Relaxed structures: AgAlS2

Shear strain was applied to AgAlS2 between [1-100] and [0001]. The strain is the decrease of the right angle between them, in hundredths of a radian. Only the atoms relaxed in the strained cells.

AgAlS2 (P3m1), relaxed in LDA (SIESTA):
{"group": "P3m1", "cell": {"a": 3.467, "c": 6.738}, "sites": [["Ag", "1a", 0, 0, 0.0011], ["Al", "1b", "1/3", "2/3", 0.4634], ["S", "1a", 0, 0, 0.6471], ["S", "1c", "2/3", "1/3", 0.2534]]}

AgAlS2 (P3m1), +1.5% shear strain between [1-100] and [0001], relaxed in HSE06 (VASP):
{"group": "Cm", "cell": {"a": 6.092, "b": 3.517, "c": 6.854, "beta": 90.86}, "sites": [["Ag", "2a", 0.4962, 0.5, 0.9982], ["Al", "2a", 0.168, 0.5, 0.4631], ["S", "2a", 0.0037, 0, 0.6432], ["S", "2a", 0.3321, 0, 0.2606]]}

AgAlS2 (P3m1), +1.5% shear strain between [1-100] and [0001], relaxed in PBEsol (VASP):
{"group": "Cm", "cell": {"a": 6.054, "b": 3.495, "c": 6.753, "beta": 90.86}, "sites": [["Ag", "2a", 0.4954, 0.5, 0.0006], ["Al", "2a", 0.1682, 0.5, 0.463], ["S", "2a", 0.0039, 0, 0.647], ["S", "2a", 0.3325, 0, 0.2544]]}

AgAlS2 (P3m1), +1.5% shear strain between [1-100] and [0001], relaxed in r2SCAN (VASP):
{"group": "Cm", "cell": {"a": 6.084, "b": 3.513, "c": 6.848, "beta": 90.86}, "sites": [["Ag", "2a", 0.4959, 0.5, 0.9977], ["Al", "2a", 0.1681, 0.5, 0.4634], ["S", "2a", 0.0038, 0, 0.6444], ["S", "2a", 0.3322, 0, 0.2596]]}

AgAlS2 (P3m1), +1.5% shear strain between [1-100] and [0001], relaxed in LDA (SIESTA):
{"group": "Cm", "cell": {"a": 6.004, "b": 3.466, "c": 6.737, "beta": 90.86}, "sites": [["Ag", "2a", 0.4946, 0.5, 0.001], ["Al", "2a", 0.1685, 0.5, 0.4634], ["S", "2a", 0.0043, 0, 0.6472], ["S", "2a", 0.3326, 0, 0.2534]]}

AgAlS2 (P3m1), +3% shear strain between [1-100] and [0001], relaxed in HSE06 (VASP):
{"group": "Cm", "cell": {"a": 6.092, "b": 3.517, "c": 6.854, "beta": 91.72}, "sites": [["Ag", "2a", 0.4919, 0.5, 0.998], ["Al", "2a", 0.1696, 0.5, 0.4631], ["S", "2a", 0.0075, 0, 0.6433], ["S", "2a", 0.3311, 0, 0.2606]]}

AgAlS2 (P3m1), +3% shear strain between [1-100] and [0001], relaxed in PBEsol (VASP):
{"group": "Cm", "cell": {"a": 6.054, "b": 3.495, "c": 6.753, "beta": 91.72}, "sites": [["Ag", "2a", 0.4901, 0.5, 0.0004], ["Al", "2a", 0.17, 0.5, 0.4631], ["S", "2a", 0.008, 0, 0.6472], ["S", "2a", 0.332, 0, 0.2544]]}

AgAlS2 (P3m1), +3% shear strain between [1-100] and [0001], relaxed in r2SCAN (VASP):
{"group": "Cm", "cell": {"a": 6.085, "b": 3.513, "c": 6.849, "beta": 91.72}, "sites": [["Ag", "2a", 0.4907, 0.5, 0.9976], ["Al", "2a", 0.1699, 0.5, 0.4634], ["S", "2a", 0.0079, 0, 0.6445], ["S", "2a", 0.3315, 0, 0.2595]]}

AgAlS2 (P3m1), +3% shear strain between [1-100] and [0001], relaxed in LDA (SIESTA):
{"group": "Cm", "cell": {"a": 6.005, "b": 3.466, "c": 6.738, "beta": 91.72}, "sites": [["Ag", "2a", 0.4886, 0.5, 0.0008], ["Al", "2a", 0.1705, 0.5, 0.4634], ["S", "2a", 0.0088, 0, 0.6474], ["S", "2a", 0.3321, 0, 0.2534]]}

AgAlS2 (P3m1), +4.5% shear strain between [1-100] and [0001], relaxed in HSE06 (VASP):
{"group": "Cm", "cell": {"a": 6.093, "b": 3.517, "c": 6.855, "beta": 92.58}, "sites": [["Ag", "2a", 0.4871, 0.5, 0.9977], ["Al", "2a", 0.1712, 0.5, 0.4631], ["S", "2a", 0.0114, 0, 0.6436], ["S", "2a", 0.3303, 0, 0.2605]]}

AgAlS2 (P3m1), +4.5% shear strain between [1-100] and [0001], relaxed in PBEsol (VASP):
{"group": "Cm", "cell": {"a": 6.055, "b": 3.495, "c": 6.754, "beta": 92.58}, "sites": [["Ag", "2a", 0.4852, 0.5, 0], ["Al", "2a", 0.1716, 0.5, 0.4632], ["S", "2a", 0.0119, 0, 0.6475], ["S", "2a", 0.3312, 0, 0.2543]]}

AgAlS2 (P3m1), +4.5% shear strain between [1-100] and [0001], relaxed in r2SCAN (VASP):
{"group": "Cm", "cell": {"a": 6.086, "b": 3.513, "c": 6.85, "beta": 92.58}, "sites": [["Ag", "2a", 0.4847, 0.5, 0.9971], ["Al", "2a", 0.1718, 0.5, 0.4635], ["S", "2a", 0.0123, 0, 0.6449], ["S", "2a", 0.3312, 0, 0.2595]]}

AgAlS2 (P3m1), +4.5% shear strain between [1-100] and [0001], relaxed in LDA (SIESTA):
{"group": "Cm", "cell": {"a": 6.006, "b": 3.466, "c": 6.739, "beta": 92.58}, "sites": [["Ag", "2a", 0.4828, 0.5, 0.0003], ["Al", "2a", 0.1724, 0.5, 0.4635], ["S", "2a", 0.0134, 0, 0.6478], ["S", "2a", 0.3314, 0, 0.2534]]}
